Relaxed structures: Pt3Cu2

One point defect at a time was put into Pt3Cu2: Cu vacancy; Pt-on-Cu antisite. The perfect cell has 35 atoms. Its lattice was held, and the atoms relaxed.

A neutral Cu vacancy in Pt3Cu2 (R-3m), 35-atom cell, relaxed in r2SCAN:
{"group": "R3", "cell": {"a": 7.204, "c": 32.638}, "sites": [["Cu", "3a", 0, 0, 0.7446], ["Cu", "9b", 0.048, 0.8098, 0.4112], ["Cu", "9b", 0.049, 0.8086, 0.208], ["Cu", "9b", 0.1417, 0.4267, 0.5412], ["Cu", "9b", 0.1417, 0.4288, 0.7448], ["Pt", "3a", 0, 0, 0.1433], ["Pt", "3a", 0, 0, 0.3465], ["Pt", "3a", 0, 0, 0.9389], ["Pt", "9b", 0.0467, 0.8083, 0.8098], ["Pt", "9b", 0.0474, 0.812, 0.6046], ["Pt", "9b", 0.0475, 0.8094, 0.0134], ["Pt", "9b", 0.1417, 0.4281, 0.9389], ["Pt", "9b", 0.143, 0.4289, 0.3465], ["Pt", "9b", 0.1451, 0.4312, 0.1434]]}

A neutral Cu vacancy in Pt3Cu2 (R-3m), 35-atom cell, relaxed in PBEsol:
{"group": "R3", "cell": {"a": 7.167, "c": 32.436}, "sites": [["Cu", "3a", 0, 0, 0.1127], ["Cu", "9b", 0.0461, 0.2379, 0.7792], ["Cu", "9b", 0.0481, 0.2396, 0.9825], ["Cu", "9b", 0.1421, 0.7154, 0.3157], ["Cu", "9b", 0.1432, 0.7147, 0.1127], ["Pt", "3a", 0, 0, 0.5109], ["Pt", "3a", 0, 0, 0.7139], ["Pt", "3a", 0, 0, 0.9178], ["Pt", "9b", 0.047, 0.2385, 0.5846], ["Pt", "9b", 0.0473, 0.2355, 0.3803], ["Pt", "9b", 0.0475, 0.2378, 0.1778], ["Pt", "9b", 0.1418, 0.7135, 0.714], ["Pt", "9b", 0.1426, 0.714, 0.5108], ["Pt", "9b", 0.1452, 0.7141, 0.9188]]}

A neutral Pt-on-Cu antisite in Pt3Cu2 (R-3m), 35-atom cell, relaxed in r2SCAN:
{"group": "R3", "cell": {"a": 7.204, "c": 32.638}, "sites": [["Cu", "3a", 0, 0, 0.7446], ["Cu", "9b", 0.0466, 0.8109, 0.2078], ["Cu", "9b", 0.0468, 0.8075, 0.4108], ["Cu", "9b", 0.1439, 0.4302, 0.5413], ["Cu", "9b", 0.1444, 0.4286, 0.7441], ["Pt", "3a", 0, 0, 0.1423], ["Pt", "3a", 0, 0, 0.3467], ["Pt", "3a", 0, 0, 0.5416], ["Pt", "3a", 0, 0, 0.9389], ["Pt", "9b", 0.0473, 0.8079, 0.6077], ["Pt", "9b", 0.0474, 0.8093, 0.013], ["Pt", "9b", 0.0487, 0.8106, 0.8094], ["Pt", "9b", 0.1414, 0.4272, 0.1414], ["Pt", "9b", 0.142, 0.4276, 0.3473], ["Pt", "9b", 0.1437, 0.4288, 0.9391]]}

A neutral Pt-on-Cu antisite in Pt3Cu2 (R-3m), 35-atom cell, relaxed in PBEsol:
{"group": "R3", "cell": {"a": 7.167, "c": 32.436}, "sites": [["Cu", "3a", 0, 0, 0.1126], ["Cu", "9b", 0.047, 0.2366, 0.9824], ["Cu", "9b", 0.0494, 0.2382, 0.7798], ["Cu", "9b", 0.1411, 0.7135, 0.1132], ["Cu", "9b", 0.1442, 0.7133, 0.3159], ["Pt", "3a", 0, 0, 0.3156], ["Pt", "3a", 0, 0, 0.5109], ["Pt", "3a", 0, 0, 0.7148], ["Pt", "3a", 0, 0, 0.9178], ["Pt", "9b", 0.0476, 0.2395, 0.3823], ["Pt", "9b", 0.0477, 0.2389, 0.1769], ["Pt", "9b", 0.048, 0.2378, 0.5844], ["Pt", "9b", 0.1413, 0.7141, 0.9159], ["Pt", "9b", 0.1429, 0.7143, 0.511], ["Pt", "9b", 0.1438, 0.7152, 0.7144]]}
